Trigonal Na5AuSb2 from first principles

This crystal was modelled from K5AuSb2 (R-3m; itself made from K5CuSb2 by substitution) by replacing K by Na.

VASP relaxed the cell in PBE, with PBE PAW potentials (Na_pv, Sb, Au), a 450 eV cutoff, Gaussian smearing of 0.02 eV. That geometry also served for the hybrid HSE06@PBE (GPAW). A copy was also relaxed with the machine-learned potential MACE-MPA-0.

Computing times, on virtual CPUs of a shared server
Method | k-points | One run
PBE (VASP) | 5×5×5 | not given
HSE06@PBE (GPAW) | 3×3×3 | 6.9 min on 2 CPUs
MACE-MPA-0 | n/a | under 1 s on 1 CPU
One run is the wall time to compute the 8-atom cell from scratch, at fixed geometry with those k-points, plus any analysis of its bands, orbitals and charges, which differs between methods.

The HSE06@PBE k-mesh misses a band edge, which was reached by a step of 0.56 eV along the PBE bands. In PBE, the conduction edge lies off the points of symmetry and was only roughly located, which at times puts the electron mass 10% or more off.

Band gap (eV): PBE gives 0.32, HSE06@PBE gives 0.78
Formation energy (eV/atom): PBE gives −0.447, MACE-MPA-0 gives −0.449
Volume per atom (Å³): PBE gives 28.00, MACE-MPA-0 gives 27.63
Bulk modulus (GPa): MACE-MPA-0 gives 24
Harmonic-mean electron mass (m_e): PBE gives 0.390
Harmonic-mean hole mass (m_e): PBE gives 0.38

In PBE the gap is indirect; the valence edge is mainly Sb p.

At 0 K, MACE-MPA-0 finds no imaginary vibration in a supercell of 32 atoms.

The crystal is trigonal (R-3m). Its primitive cell in extended XYZ format, in Å:
8
Lattice="-2.664 4.6142 0 2.664 4.6142 0 -2.664 -1.538 -9.1102" pbc="T T T"
Na -2.664 1.538 -4.555
Na -2.664 1.538 -7.939
Na 0 6.152 -1.171
Na 0 3.076 -3.119
Na -2.664 4.614 -5.991
Sb 0 3.076 -6.455
Sb -2.664 4.614 -2.655
Au 0 0 0